LaAuPdGe2 (I-4m2)

LaAuPdGe2 was built from LaAuAgGe2 (I-4m2) by replacing Ag by Pd.

Our DFT code relaxed the cell in r2SCAN, with our DFT code's soft PAW datasets, plane waves to 500 eV, Gaussian smearing of 0.1 eV. A copy was also relaxed with PBEsol (our DFT code).

Computing times, on virtual CPUs of a shared AMD EPYC server
Method | k-points | One run
r2SCAN (our DFT code) | 10×10×10 | 82 s on 1 CPU
PBEsol (our DFT code) | 10×10×10 | 53 s on 1 CPU
r2SCAN+D3(BJ)-ATM (our DFT code) | 10×10×10 | 65 s on 1 CPU
r2SCAN-L (VASP) | 10×10×10 | not given
HSE06 (our DFT code) | 8×8×8 | 80 s on 6 CPUs
HSE12 (our DFT code) | 8×8×8 | 2.1 min on 6 CPUs
One run is the wall time to compute the 5-atom cell from scratch, at fixed geometry with those k-points, plus any analysis of its bands, orbitals and charges, which differs between methods.

The plasma energy is the unscreened one, from the bands' slopes on the Fermi surface, which was sampled on a fine grid of its own, and not on the k-mesh. It is not the plasmon's energy, which is shifted by transitions between bands. Among metals that have been measured, Drude fits to optical data mostly come within 10% of such values for simple and noble metals. They are up to about 40% lower for transition metals and their compounds, and lower still for strongly correlated ones. The mean over directions is a root mean square. Spin-orbit coupling can matter with Au: in tests on metals with 5d elements, it lowered the plasma energy by 5% typically and 17% at most. The resistivity is only the part that phonons cause in a perfect, ordered crystal, by the Boltzmann equation with harmonic phonons and no thermal expansion. In tests, half of 74 compounds measured 1.1 to 2 times r2SCAN's value, or 1.2 to 2.1 times PBEsol's, in part from their defects. A quarter measured more, carbides often several times as much, and a few about a third less than was computed. Spin-orbit coupling is left out, and can matter with Au: in tests with Ta, W, Re, Ir and Pt, leaving it out put the resistivity 4 to 36% low. The mean over directions is the inverse of the mean conductivity, and is near a polycrystal's value.

The crystal is tetragonal (I-4m2). Its primitive cell in extended XYZ format, in Å:
5
Lattice="0 -4.4199 0 -4.4199 0 0 2.2099 -2.2099 -5.157" pbc="T T T"
Ge -2.21 -2.21 -1.244
Ge 0 -4.42 -3.913
Pd 0 -2.21 -2.578
La 0 0 0
Au -2.21 -4.42 -2.578

Property | r2SCAN | PBEsol
Formation energy (eV/atom) | −0.776 | −0.776
Volume per atom (Å³) | 20.15 | 19.61
Resistivity from phonons at 300 K (mean over directions), in μΩ cm | 20.8 | 20.1
Drude plasma energy (mean over directions), in eV | 5.37 | 5.28

It has no band gap in r2SCAN. It has none in HSE06 or HSE12 either.

At 0 K, r2SCAN finds no imaginary vibration in a supercell of 135 atoms.